Computed properties of Mg2CdZn4O7 (R3m)

The starting structure is that of ZnO (F-43m), with 2/7 of the Zn replaced by Mg and 1/7 of the Zn replaced by Cd in one ordered arrangement.

How was it computed?
Our DFT code relaxed the cell in r2SCAN, with our DFT code's soft PAW datasets, plane waves to 500 eV, Gaussian smearing of 0.1 eV. That geometry also served for the hybrid HSE06 (our DFT code). A copy was also relaxed with PBEsol (our DFT code).

Computing times, on virtual CPUs of a shared AMD EPYC server
Method | k-points | One run
r2SCAN (our DFT code) | 10×10×10 | 5 min on 1 CPU
r2SCAN (VASP) | 10×10×10 | not given
PBEsol (our DFT code) | 10×10×10 | 2.8 min on 1 CPU
r2SCAN+D4 (VASP) | 10×10×10 | not given
CAM-B3LYP (our DFT code) | 6×6×6 | 3.2 min on 6 CPUs
HSE06 (our DFT code) | 6×6×6 | 93 s on 6 CPUs
HSE06 (VASP) | 5×5×5 | not given
One run is the wall time to compute the 14-atom cell from scratch, at fixed geometry with those k-points, plus any analysis of its bands, orbitals and charges, which differs between methods. Semilocal runs correct the energies, forces and stresses of HSE06 (VASP) for a coarse k-mesh, and a single run's time leaves them out.

Where are the atoms?
The crystal is trigonal (R3m). Its primitive cell in extended XYZ format, in Å:
14
Lattice="-1.6285 2.8207 0 1.6285 2.8207 0 -1.6285 -0.9402 -18.854" pbc="T T T"
O 0 1.88 -0.847
O 0 3.761 -3.453
O -1.629 2.821 -6.06
O 0 1.88 -8.685
O -1.629 0.94 -11.304
O -1.629 2.821 -13.888
O 0 1.88 -17.118
Mg 0 1.88 -10.652
Mg -1.629 0.94 -13.277
Zn -1.629 2.821 -0.208
Zn 0 1.88 -2.812
Zn 0 3.761 -5.42
Zn -1.629 2.821 -8.023
Cd -1.629 2.821 -16.091

What does the calculation predict?
Property | r2SCAN | HSE06 | PBEsol
Band gap (eV) | 0.97 | 2.06 | 0.52
Formation energy (eV/atom) | −1.881 | n/a | −1.710
Volume per atom (Å³) | 12.37 | n/a | 12.35
Harmonic-mean electron mass (m_e) | 0.245 | n/a | 0.161

In r2SCAN the gap is direct; the valence edge is mainly O p and Zn d. CAM-B3LYP typically makes a semiconductor's gap 2.5 eV too wide. The hybrid CAM-B3LYP in our DFT code disagrees on the band gap, giving 5.08 eV.

What is known of its stability?
At 0 K, the machine-learned potential MACE-MPA-0 finds no imaginary vibration in a supercell of 56 atoms.